Tetragonal Ho2FeTcO6 from first principles

The starting structure is that of Sr2CoReO6 (P42/m), with Sr replaced by Ho, Co replaced by Fe, and Re replaced by Tc.

VASP relaxed the atoms and the lattice in PBE+U, with PBE PAW potentials (O, Fe_pv, Tc_pv, Ho_3), a 520 eV cutoff, Gaussian smearing of 0.05 eV, U = 5.3 eV on Fe d and 4×4×3 k-points along the computed cell's own vectors. r2SCAN was run once at that geometry, with no U, from the same starting spins. The spins are collinear and spin–orbit coupling is left out, so no moment has an orbital part. An atom's moment is the part within a sphere round it, so the atoms' moments needn't add up to the cell's. In a test, such moments on V to Ni lay typically 0.2 to 0.4 μB from measured ordered moments. In a test, a search of spin orders like the one below ended with antiparallel spins for three in four known antiferromagnets, and with parallel ones for seven in eight ferromagnets.

Computing times, on virtual CPUs of a shared Intel Xeon server
Method | k-points | Work | Runs | Total CPU time
PBE+U (VASP) | 4×4×3 | 1 cell of 20 atoms, relaxed | 11 | 2.7 h
r2SCAN (VASP) | 4×4×3 | 1 cell of 20 atoms, fixed geometry | 1 | 30 min
A total includes any relaxation, mostly from another method's geometry, and further runs for band edges, spin states, other properties or references, whose cells and meshes can differ.

A machine-learned potential finds that the relaxed structure, once disturbed, distorts and gains about 123 meV per atom or more. The 4f electrons of Ho are frozen in the core, as in Ho³⁺, so no computed moment includes theirs. By Hund's rules the free ion has 10 μB, from spin and orbit together, and a crystal's field can lower that. The PBE+U formation energy is against the pure elements, each relaxed by the same method but with no U on Fe. It includes the fitted corrections of Wang et al. (2021) that the Materials Project uses: −0.687 eV for each O and −2.256 eV for each Fe. In a test on known compounds, such values lay typically 0.05 eV per atom from measured enthalpies, and over 0.18 in one case of ten. It doesn't show whether the crystal is stable against other compounds.

The crystal is tetragonal (I4/m). Its 20-atom cell in extended XYZ format, in Å:
20
Lattice="5.6024 0 0 0 5.6024 0 0 0 7.7068" pbc="T T T"
O 2.801 0 5.792
O 0 2.801 1.939
O 0 2.801 5.768
O 2.801 0 1.914
O 4.737 4.622 0
O 1.936 1.821 3.853
O 1.821 3.667 0
O 4.622 0.865 3.853
O 3.781 1.936 0
O 0.98 4.737 3.853
O 0.865 0.98 0
O 3.667 3.781 3.853
Fe 0 2.801 3.853
Fe 2.801 0 0
Tc 0 2.801 0
Tc 2.801 0 3.853
Ho 2.801 2.801 5.78
Ho 0 0 1.927
Ho 0 0 5.78
Ho 2.801 2.801 1.927

Spin moments in μB, without the 4f electrons of Ho, in the same order of atoms:
PBE+U: −0.05 −0.05 −0.05 −0.05 −0.04 −0.04 −0.04 −0.04 −0.04 −0.04 −0.04 −0.04 3.65 3.65 −2.20 −2.20 −0.04 −0.04 −0.04 −0.04
r2SCAN: −0.02 −0.02 −0.02 −0.02 −0.02 −0.02 −0.02 −0.02 −0.02 −0.02 −0.02 −0.02 3.51 3.51 −2.24 −2.24 −0.03 −0.03 −0.03 −0.03

Net spin moment of the 20-atom cell, without the 4f electrons of Ho: PBE+U gives 2.00 μB, r2SCAN gives 2.01 μB
Formation energy: PBE+U gives −2.704 eV/atom
Volume: PBE+U gives 12.09 Å³ per atom

In PBE+U the state given has antiparallel spins that don't cancel, and a gap at the computed k-points. Its spins started with sizes of 5 μB on Fe and 2 μB on Tc. The crystal was first relaxed from a start with parallel spins, and two other patterns of signs were then tried at that geometry. The lower lay 242 meV per atom of Fe or Tc below the first state, so it was relaxed in its turn and is the one given. The first had parallel spins, with a net moment of 14.00 μB for this cell. An order that wasn't tried may lie lower. The relaxation kept the symmetry of the atoms and their starting spins. Any distortions of under 0.02 Å were then averaged out. The crystal started in the space group P42/m and ended in I4/m. That change may belong to this one state at 0 K, and need not be seen in a sample.